Computed properties of Y5Ta2O12 (C2/m)

Y5Ta2O12 was built from Y5Nb2O12 (C2/m) by replacing Nb by Ta.

Method
VASP relaxed the cell in r2SCAN, with PBE PAW potentials (O, Y_sv, Ta_pv), a 520 eV cutoff, Gaussian smearing of 0.1 eV. A copy was also relaxed with the machine-learned potential MACE-MPA-0.

Computing times, on virtual CPUs of a shared AMD EPYC server
Method | k-points | One run
r2SCAN (VASP) | 7×7×5 | 5.5 min on 16 CPUs
MACE-MPA-0 | n/a | under 1 s on 1 CPU
One run is the wall time to compute the 19-atom cell from scratch, at fixed geometry with those k-points, plus any analysis of its bands, orbitals and charges, which differs between methods.

The density of states is a broadened average over interpolated bands, and can be 20% or more from the value at the Fermi level itself.

Structure
The crystal is monoclinic (C2/m). Its primitive cell in POSCAR format:
Y5Ta2O12
1.0
-2.9305 -6.1894 0.0084
2.9305 -6.1894 0.0084
0 2.2188 7.0322
O Y Ta
12 5 2
Direct
0.0008 0.0008 0.3063
0.9992 0.9992 0.6937
0.499 0.499 0.6946
0.501 0.501 0.3054
0.9038 0.4045 0.0739
0.0962 0.5955 0.9261
0.5955 0.0962 0.9261
0.4045 0.9038 0.0739
0.8997 0.4306 0.5847
0.1003 0.5694 0.4153
0.5694 0.1003 0.4153
0.4306 0.8997 0.5847
0 0 0
0.3013 0.3013 0.1365
0.6987 0.6987 0.8635
0.3083 0.3083 0.6747
0.6917 0.6917 0.3253
0.7579 0.2421 0.5
0.2421 0.7579 0.5

Stability
At 0 K, MACE-MPA-0 finds it unstable, with imaginary vibration in a supercell of 76 atoms (down to 79i cm⁻¹).

Properties
Property | Method and value
Formation energy (eV/atom) | r2SCAN gives −3.680, MACE-MPA-0 gives −3.483
Volume per atom (Å³) | r2SCAN gives 13.43, MACE-MPA-0 gives 13.68
Bulk modulus (GPa) | MACE-MPA-0 gives 146
Density of states within 0.4 eV of E_F (states/eV per atom) | r2SCAN gives 0.07

It has no band gap in r2SCAN, and the states at the Fermi level are mainly Ta d.